Relaxed structures: RbKTl2Cl4

One point defect at a time was put into RbKTl2Cl4: K-on-Rb antisite; Cl interstitial. The perfect cell has 32 atoms. Its lattice was held, and the atoms relaxed.

RbKTl2Cl4 (P2/m), relaxed in PBEsol:
{"group": "P2/m", "cell": {"a": 7.802, "b": 4.503, "c": 7.803, "beta": 109.46}, "sites": [["Cl", "2m", 0.2474, 0, 0.7441], ["Cl", "2n", 0.2513, 0.5, 0.2557], ["K", "1f", 0, 0.5, 0.5], ["Rb", "1a", 0, 0, 0], ["Tl", "1e", 0.5, 0.5, 0], ["Tl", "1g", 0.5, 0, 0.5]]}

RbKTl2Cl4 (P2/m), relaxed in r2SCAN:
{"group": "P2/m", "cell": {"a": 7.894, "b": 4.554, "c": 7.917, "beta": 109.39}, "sites": [["Cl", "2m", 0.2573, 0, 0.7548], ["Cl", "2n", 0.2558, 0.5, 0.2494], ["K", "1e", 0.5, 0.5, 0], ["Rb", "1a", 0, 0, 0], ["Tl", "1f", 0, 0.5, 0.5], ["Tl", "1g", 0.5, 0, 0.5]]}

A neutral K-on-Rb antisite in RbKTl2Cl4 (P2/m), 32-atom cell, relaxed in HSE06:
{"group": "C2/m", "cell": {"a": 15.959, "b": 18.42, "c": 9.22, "beta": 125.25}, "sites": [["Cl", "4i", 0.2457, 0, 0.2413], ["Cl", "4i", 0.2491, 0, 0.755], ["Cl", "8j", 0.0018, 0.1217, 0.7563], ["Cl", "8j", 0.0043, 0.3745, 0.7497], ["Cl", "8j", 0.2482, 0.2497, 0.7546], ["K", "2a", 0, 0, 0], ["K", "8j", 0.2485, 0.1246, 0.9996], ["Rb", "2b", 0, 0.5, 0], ["Rb", "4g", 0, 0.25, 0], ["Tl", "2c", 0, 0, 0.5], ["Tl", "2d", 0, 0.5, 0.5], ["Tl", "4h", 0, 0.249, 0.5], ["Tl", "8j", 0.2482, 0.1244, 0.4967]]}

A neutral K-on-Rb antisite in RbKTl2Cl4 (P2/m), 32-atom cell, relaxed in PBEsol:
{"group": "C2/m", "cell": {"a": 15.604, "b": 18.013, "c": 9.011, "beta": 125.27}, "sites": [["Cl", "4i", 0.2467, 0, 0.2498], ["Cl", "4i", 0.2485, 0, 0.7443], ["Cl", "8j", 0.0011, 0.1217, 0.248], ["Cl", "8j", 0.0033, 0.3743, 0.2593], ["Cl", "8j", 0.2477, 0.2497, 0.7428], ["K", "2a", 0, 0, 0], ["K", "8j", 0.2486, 0.1246, 0.4975], ["Rb", "2b", 0, 0.5, 0], ["Rb", "4g", 0, 0.2499, 0], ["Tl", "2c", 0, 0, 0.5], ["Tl", "2d", 0, 0.5, 0.5], ["Tl", "4h", 0, 0.2482, 0.5], ["Tl", "8j", 0.2489, 0.1246, 0.0002]]}

A neutral K-on-Rb antisite in RbKTl2Cl4 (P2/m), 32-atom cell, relaxed in r2SCAN:
{"group": "C2/m", "cell": {"a": 15.788, "b": 18.216, "c": 9.138, "beta": 125.19}, "sites": [["Cl", "4i", 0.2457, 0, 0.2413], ["Cl", "4i", 0.2489, 0, 0.755], ["Cl", "8j", 0.0018, 0.1214, 0.7566], ["Cl", "8j", 0.0045, 0.3743, 0.7491], ["Cl", "8j", 0.248, 0.2497, 0.7549], ["K", "2a", 0, 0, 0], ["K", "8j", 0.2484, 0.1245, 0.9997], ["Rb", "2b", 0, 0.5, 0], ["Rb", "4g", 0, 0.25, 0], ["Tl", "2c", 0, 0, 0.5], ["Tl", "2d", 0, 0.5, 0.5], ["Tl", "4h", 0, 0.2479, 0.5], ["Tl", "8j", 0.2488, 0.1245, 0.4973]]}

A neutral Cl interstitial in RbKTl2Cl4 (P2/m), 32-atom cell, spin-polarized, relaxed in HSE06:
33
Lattice="5.3226 0 7.5283 -7.9842 9.2101 -0.006 -7.9842 -9.2101 -0.006" pbc="T T T"
Rb -7.97 -9.15 -0.002
Rb -8.007 -4.528 0.017
Rb -8.007 -0.077 0.017
Rb -7.97 4.545 -0.002
Cl -10.393 -2.303 1.794
Cl -10.686 0.473 1.784
Cl -2.702 4.132 1.79
Cl -6.616 6.908 1.822
Cl -6.643 -6.907 1.907
Cl -2.604 -4.537 1.923
Cl -6.529 -2.303 1.95
Cl -2.604 -0.068 1.923
Cl -6.643 2.301 1.907
Tl -5.233 -4.678 3.722
K -1.324 -2.303 3.712
Tl -13.229 -0.05 3.714
Tl -5.233 0.073 3.722
Tl -5.245 4.655 3.72
K -1.283 2.145 3.761
K -9.267 2.461 3.755
K -8.875 -2.303 4.215
Cl -0.029 -4.478 5.54
Cl -4.009 -2.303 5.523
Cl -0.029 -0.127 5.54
Cl -3.929 -6.907 5.574
Cl -7.988 0.277 5.579
Cl -3.929 2.301 5.574
Cl -0.003 4.329 5.585
Cl -3.799 6.908 5.605
Tl -6.909 -2.303 7.14
Tl 1.318 2.107 7.447
Tl -6.667 2.498 7.441
Tl 1.375 -2.303 7.507

A neutral Cl interstitial in RbKTl2Cl4 (P2/m), 32-atom cell, spin-polarized, relaxed in PBEsol:
33
Lattice="5.1994 0 7.3602 -7.8021 9.0063 -0.0039 -7.8021 -9.0063 -0.0039" pbc="T T T"
Rb -15.527 0.028 -0.003
Rb -7.725 4.475 0.001
Rb -7.903 -4.391 0.085
Rb -7.903 -0.112 0.085
Cl -10.72 0.624 1.535
Cl -2.918 3.879 1.539
Cl -2.562 -4.425 1.805
Cl -9.716 -2.252 1.812
Cl -2.562 -0.079 1.805
Cl -6.501 -6.724 1.855
Cl -6.149 -2.252 1.864
Cl -6.501 2.221 1.855
Cl -6.49 6.755 1.907
Tl -5.109 -4.596 3.645
K -1.373 -2.252 3.615
Tl -5.109 0.093 3.645
K -1.349 2.149 3.618
K -9.151 2.355 3.614
Tl -12.933 -0.041 3.651
Tl -5.131 4.544 3.655
K -8.419 -2.252 4.309
Cl -0.113 -4.401 5.383
Cl -3.984 -2.252 5.387
Cl -0.113 -0.103 5.383
Cl -3.625 6.755 5.406
Cl -3.925 -6.791 5.53
Cl -7.713 0.397 5.497
Cl -3.925 2.288 5.53
Cl 0.089 4.107 5.501
Tl 1.219 1.935 7.236
Tl -6.583 2.568 7.232
Tl -6.538 -2.252 7.324
Tl 1.384 -2.252 7.251

A neutral Cl interstitial in RbKTl2Cl4 (P2/m), 32-atom cell, spin-polarized, relaxed in r2SCAN:
33
Lattice="5.2843 0 7.455 -7.9167 9.1079 -0.0129 -7.9167 -9.1079 -0.0129" pbc="T T T"
Rb -15.748 0.029 -0.014
Rb -7.832 4.525 -0.001
Rb -8.028 -4.44 0.089
Rb -8.028 -0.114 0.089
Cl -10.886 0.675 1.527
Cl -2.97 3.879 1.54
Cl -2.593 -4.47 1.83
Cl -2.593 -0.084 1.83
Cl -6.601 -6.799 1.874
Cl -9.902 -2.277 1.853
Cl -6.246 -2.277 1.877
Cl -6.601 2.245 1.874
Cl -6.597 6.831 1.931
K -9.281 2.391 3.644
Tl -5.171 -4.656 3.689
K -1.394 -2.277 3.653
Tl -13.102 -0.054 3.682
Tl -5.171 0.102 3.689
K -1.365 2.163 3.657
Tl -5.185 4.608 3.695
K -8.511 -2.277 4.338
Cl -0.135 -4.442 5.436
Cl -0.135 -0.112 5.436
Cl -4.017 -2.277 5.455
Cl -3.633 6.831 5.475
Cl -3.949 -6.867 5.589
Cl -7.832 0.413 5.552
Cl -3.949 2.313 5.589
Cl 0.085 4.141 5.565
Tl 1.41 -2.277 7.335
Tl 1.238 1.938 7.31
Tl -6.679 2.616 7.297
Tl -6.62 -2.277 7.404
